Crystal record: MgMn3Hg2Te6 (C2)

This crystal was derived from MgCd3Hg2Te6 (C2; itself made from CdTe by substitution) by replacing Cd by Mn.

The geometry is from HSE06 (VASP, 500 eV cutoff) under symmetry constraints. Values from r2SCAN (VASP) and the machine-learned potential PET-OMat-S follow a separate relaxation.

Computing times, on virtual CPUs of a shared AMD EPYC server
Method | k-points | One run
HSE06 (VASP) | 2×2×2 | not given
r2SCAN (VASP) | 4×4×4 | not given
PET-OMat-S | n/a | under 1 s on 1 CPU
PBEsol+DMFT (w2dynamics) | 6×6×6 | 21 min on 16 CPUs
One run is the wall time to compute the 12-atom cell from scratch, at fixed geometry with those k-points, plus any analysis of its bands, orbitals and charges, which differs between methods. Semilocal runs correct the energies, forces and stresses of HSE06 (VASP) for a coarse k-mesh, and a single run's time leaves them out. DMFT's k-points and times are for primitive cells, which can have fewer atoms, and one run covers its bands and all the iterations of its loop.

Spin-orbit coupling is left out of the properties listed below, though the crystal holds Hg and Te. The formation energy's elemental references include antiferromagnetic fcc Mn. The HSE06 k-mesh is coarse, which can put its gap about 0.1 eV off. The spins were started parallel, and another order may lie lower.

The crystal is monoclinic (C2). Its primitive cell in fractional coordinates:
a, b, c = 10.229, 10.229, 6.47 Å; α, β, γ = 89.99°, 89.99°, 143.27°
Mg 0.4993 0.5007 0.5
Mn 0.3334 0.6666 0
Mn 0.6678 0.3322 0
Mn 0.8328 0.1672 0.5
Te 0.5072 0.003 0.7558
Te 0.8256 0.6576 0.752
Te 0.1673 0.3396 0.7455
Te 0.997 0.4928 0.2442
Te 0.3424 0.1744 0.248
Te 0.6604 0.8327 0.2545
Hg 0.9991 0.0009 0
Hg 0.1678 0.8322 0.5

Property | Method and value
Band gap (eV) | HSE06 gives 1.32, r2SCAN gives 0.70
Formation energy (eV/atom) | HSE06 gives −0.622, r2SCAN gives −0.523, PET-OMat-S gives −0.254
Spin moment per atom (μB) | HSE06 gives 1.25, r2SCAN gives 1.25
Volume per atom (Å³) | HSE06 gives 33.74, r2SCAN gives 33.44, PET-OMat-S gives 33.82

In HSE06 the valence edge is mainly Te p; the conduction edge is mainly Te s and Hg s. PBEsol in the program Quantum ESPRESSO disagrees on the band gap, giving 0.00 eV. Dynamical mean-field theory (PBEsol+DMFT in w2dynamics; U = 6 eV and J = 0.76 eV on Mn d; a static U of 2 eV on Te p) describes the paramagnet at 600 K. Such results depend on U and J, and a gap is typically 0.6 eV off. The paramagnet is an insulator, whose gap is set by a wide band with few states. It has a gap of about 1.2 eV and unscreened d moments of up to 4.8 μB.

At 0 K, PET-OMat-S finds no imaginary vibration in a supercell of 24 atoms.